Relaxed structures: GdAlO3

In GdAlO3, every Gd atom was replaced by Y, La or Bi. Each began in the structure of GdAlO3, and the atoms and the lattice relaxed within its symmetry.

GdAlO3 (P3m1), spin-polarized, relaxed in PBE+D3(BJ) (VASP):
{"group": "P3m1", "cell": {"a": 3.365, "c": 6.276}, "sites": [["Al", "1a", 0, 0, 0.6795], ["Gd", "1c", "2/3", "1/3", 0.1904], ["O", "1a", 0, 0, 0.3967], ["O", "1b", "1/3", "2/3", 0.0222], ["O", "1c", "2/3", "1/3", 0.7112]]}

GdAlO3 (P3m1), spin-polarized, relaxed in r2SCAN+rVV10 (VASP):
{"group": "P3m1", "cell": {"a": 3.349, "c": 6.32}, "sites": [["Al", "1a", 0, 0, 0.6764], ["Gd", "1c", "2/3", "1/3", 0.191], ["O", "1a", 0, 0, 0.3978], ["O", "1b", "1/3", "2/3", 0.0245], ["O", "1c", "2/3", "1/3", 0.7104]]}

YAlO3 (P3m1), relaxed in r2SCAN+rVV10 (VASP):
{"group": "P3m1", "cell": {"a": 3.306, "c": 6.322}, "sites": [["Al", "1a", 0, 0, 0.6736], ["O", "1a", 0, 0, 0.3946], ["O", "1b", "1/3", "2/3", 0.0305], ["O", "1c", "2/3", "1/3", 0.7092], ["Y", "1c", "2/3", "1/3", 0.1921]]}

LaAlO3 (P3m1), unstable to distortion according to a learned potential, relaxed in PBE+D3(BJ) (VASP):
{"group": "P3m1", "cell": {"a": 3.527, "c": 6.143}, "sites": [["Al", "1a", 0, 0, 0.6894], ["La", "1c", "2/3", "1/3", 0.1898], ["O", "1a", 0, 0, 0.4014], ["O", "1b", "1/3", "2/3", 0.0079], ["O", "1c", "2/3", "1/3", 0.7115]]}

LaAlO3 (P3m1), unstable to distortion according to a learned potential, relaxed in r2SCAN+rVV10 (VASP):
{"group": "P3m1", "cell": {"a": 3.508, "c": 6.213}, "sites": [["Al", "1a", 0, 0, 0.6859], ["La", "1c", "2/3", "1/3", 0.1895], ["O", "1a", 0, 0, 0.4035], ["O", "1b", "1/3", "2/3", 0.0097], ["O", "1c", "2/3", "1/3", 0.7114]]}

BiAlO3 (P3m1), unstable to distortion according to a learned potential, relaxed in PBE+D3(BJ) (VASP):
{"group": "P3m1", "cell": {"a": 3.333, "c": 6.881}, "sites": [["Al", "1a", 0, 0, 0.669], ["Bi", "1c", "2/3", "1/3", 0.1955], ["O", "1a", 0, 0, 0.4124], ["O", "1b", "1/3", "2/3", 0.0152], ["O", "1c", "2/3", "1/3", 0.7079]]}

BiAlO3 (P3m1), unstable to distortion according to a learned potential, relaxed in r2SCAN+rVV10 (VASP):
{"group": "P3m1", "cell": {"a": 3.316, "c": 6.869}, "sites": [["Al", "1a", 0, 0, 0.668], ["Bi", "1c", "2/3", "1/3", 0.1955], ["O", "1a", 0, 0, 0.4127], ["O", "1b", "1/3", "2/3", 0.0165], ["O", "1c", "2/3", "1/3", 0.7073]]}

LaAlO3 (P3m1), held on the lattice of GdAlO3, relaxed in PBE+D3(BJ) (VASP):
{"group": "P3m1", "cell": {"a": 3.365, "c": 6.276}, "sites": [["Al", "1a", 0, 0, 0.6928], ["La", "1c", "2/3", "1/3", 0.1915], ["O", "1a", 0, 0, 0.4086], ["O", "1b", "1/3", "2/3", 0.9965], ["O", "1c", "2/3", "1/3", 0.7106]]}

LaAlO3 (P3m1), held on the lattice of GdAlO3, relaxed in r2SCAN+rVV10 (VASP):
{"group": "P3m1", "cell": {"a": 3.349, "c": 6.321}, "sites": [["Al", "1a", 0, 0, 0.69], ["La", "1c", "2/3", "1/3", 0.1913], ["O", "1a", 0, 0, 0.4103], ["O", "1b", "1/3", "2/3", 0.9977], ["O", "1c", "2/3", "1/3", 0.7107]]}
